Bi3InS3Se3 (R3m)

The starting structure is that of Bi3InSe6 (R3m), with half of the Se replaced by S in one ordered arrangement.

VASP relaxed the cell in PBE+D3(BJ), with PBE PAW potentials (S, Se, In_d, Bi_d), a 450 eV cutoff, Gaussian smearing of 0.02 eV. That geometry also served for the hybrid PBE0 (VASP).

Computing times, on virtual CPUs of a shared server
Method | k-points | One run
PBE+D3(BJ) (VASP) | 7×7×1 | 3.5 min on 1 CPU
r2SCAN+D4 (VASP) | 7×7×1 | 12 min on 2 CPUs
PBE0 (VASP) | 4×4×1 | 12 min on 2 CPUs
One run is the wall time to compute the 10-atom cell from scratch, at fixed geometry with those k-points, plus any analysis of its bands, orbitals and charges, which differs between methods.

The PBE0 k-mesh misses a band edge, which was reached by a step of 0.18 eV along the PBE+D3(BJ) bands. Spin-orbit coupling is left out of the properties listed below, though the crystal holds Bi. The formation energy's elemental references include the S8 molecule.

The crystal is trigonal (R3m). Its primitive cell in JSON:
{"lattice_angstrom": [[2.0142, -3.496, -0.0048], [4.0347, -0.0037, -0.0048], [-1.9946, 1.154, 18.4509]], "species": ["S", "S", "S", "Se", "Se", "Se", "In", "Bi", "Bi", "Bi"], "fractional": [[0.3955, 0.3955, 0.1864], [0.6055, 0.6055, 0.8165], [0.4971, 0.4971, 0.4913], [0.893, 0.893, 0.6789], [0.1099, 0.1099, 0.3296], [0.0004, 0.0004, 0.0011], [0.8003, 0.8003, 0.401], [0.2983, 0.2983, 0.8948], [0.703, 0.703, 0.1089], [0.1971, 0.1971, 0.5914]]}

At 0 K, PBE+D3(BJ) finds no imaginary vibration at the zone centre, though the machine-learned potential PET-MAD-S 1.6+D3(BJ) finds it unstable against strain.

Method | Band gap (eV) | Formation energy (eV/atom) | Volume per atom (Å³) | Harmonic-mean electron mass (m_e)
PBE+D3(BJ) | 0.46 | −0.455 | 26.01 | 0.179
PBE0 | 1.57 | n/a | n/a | n/a

In PBE+D3(BJ) the gap is direct; the valence edge is mainly Se p and S p; the conduction edge is mainly Bi p.